Relaxed structures: K2ClBr

Hydrostatic pressure was applied to K2ClBr. The atoms and the lattice relaxed at each pressure.

K2ClBr (P4/mmm), relaxed in PBE+D3 (VASP):
{"group": "P4/mmm", "cell": {"a": 4.63, "c": 6.549}, "sites": [["Br", "1c", 0.5, 0.5, 0], ["Cl", "1b", 0, 0, 0.5], ["K", "1a", 0, 0, 0], ["K", "1d", 0.5, 0.5, 0.5]]}

K2ClBr (P4/mmm), relaxed in SCAN (GPAW):
{"group": "P4/mmm", "cell": {"a": 4.526, "c": 6.398}, "sites": [["Br", "1c", 0.5, 0.5, 0], ["Cl", "1b", 0, 0, 0.5], ["K", "1a", 0, 0, 0], ["K", "1d", 0.5, 0.5, 0.5]]}

K2ClBr (P4/mmm), relaxed in RPBE (SIESTA):
{"group": "P4/mmm", "cell": {"a": 4.771, "c": 6.751}, "sites": [["Br", "1c", 0.5, 0.5, 0], ["Cl", "1b", 0, 0, 0.5], ["K", "1a", 0, 0, 0], ["K", "1d", 0.5, 0.5, 0.5]]}

K2ClBr (P4/mmm), at 1.5 GPa, relaxed in PBE (Quantum ESPRESSO):
{"group": "P4/mmm", "cell": {"a": 4.505, "c": 6.371}, "sites": [["Br", "1c", 0.5, 0.5, 0], ["Cl", "1b", 0, 0, 0.5], ["K", "1a", 0, 0, 0], ["K", "1d", 0.5, 0.5, 0.5]]}

K2ClBr (P4/mmm), at 1.5 GPa, relaxed in SCAN (GPAW):
{"group": "P4/mmm", "cell": {"a": 4.426, "c": 6.258}, "sites": [["Br", "1c", 0.5, 0.5, 0], ["Cl", "1b", 0, 0, 0.5], ["K", "1a", 0, 0, 0], ["K", "1d", 0.5, 0.5, 0.5]]}

K2ClBr (P4/mmm), at 1.5 GPa, relaxed in RPBE (SIESTA):
{"group": "P4/mmm", "cell": {"a": 4.623, "c": 6.536}, "sites": [["Br", "1c", 0.5, 0.5, 0], ["Cl", "1b", 0, 0, 0.5], ["K", "1a", 0, 0, 0], ["K", "1d", 0.5, 0.5, 0.5]]}

K2ClBr (P4/mmm), at 3 GPa, relaxed in PBE (Quantum ESPRESSO):
{"group": "P4/mmm", "cell": {"a": 4.415, "c": 6.244}, "sites": [["Br", "1c", 0.5, 0.5, 0], ["Cl", "1b", 0, 0, 0.5], ["K", "1a", 0, 0, 0], ["K", "1d", 0.5, 0.5, 0.5]]}

K2ClBr (P4/mmm), at 3 GPa, relaxed in SCAN (GPAW):
{"group": "P4/mmm", "cell": {"a": 4.351, "c": 6.155}, "sites": [["Br", "1c", 0.5, 0.5, 0], ["Cl", "1b", 0, 0, 0.5], ["K", "1a", 0, 0, 0], ["K", "1d", 0.5, 0.5, 0.5]]}

K2ClBr (P4/mmm), at 3 GPa, relaxed in RPBE (SIESTA):
{"group": "P4/mmm", "cell": {"a": 4.517, "c": 6.387}, "sites": [["Br", "1c", 0.5, 0.5, 0], ["Cl", "1b", 0, 0, 0.5], ["K", "1a", 0, 0, 0], ["K", "1d", 0.5, 0.5, 0.5]]}

K2ClBr (P4/mmm), at 4.5 GPa, relaxed in PBE (Quantum ESPRESSO):
{"group": "P4/mmm", "cell": {"a": 4.345, "c": 6.144}, "sites": [["Br", "1c", 0.5, 0.5, 0], ["Cl", "1b", 0, 0, 0.5], ["K", "1a", 0, 0, 0], ["K", "1d", 0.5, 0.5, 0.5]]}

K2ClBr (P4/mmm), at 4.5 GPa, relaxed in PBE+D3 (VASP):
{"group": "P4/mmm", "cell": {"a": 4.333, "c": 6.128}, "sites": [["Br", "1c", 0.5, 0.5, 0], ["Cl", "1b", 0, 0, 0.5], ["K", "1a", 0, 0, 0], ["K", "1d", 0.5, 0.5, 0.5]]}

K2ClBr (P4/mmm), at 4.5 GPa, relaxed in SCAN (GPAW):
{"group": "P4/mmm", "cell": {"a": 4.291, "c": 6.071}, "sites": [["Br", "1c", 0.5, 0.5, 0], ["Cl", "1b", 0, 0, 0.5], ["K", "1a", 0, 0, 0], ["K", "1d", 0.5, 0.5, 0.5]]}

K2ClBr (P4/mmm), at 4.5 GPa, relaxed in RPBE (SIESTA):
{"group": "P4/mmm", "cell": {"a": 4.435, "c": 6.274}, "sites": [["Br", "1c", 0.5, 0.5, 0], ["Cl", "1b", 0, 0, 0.5], ["K", "1a", 0, 0, 0], ["K", "1d", 0.5, 0.5, 0.5]]}
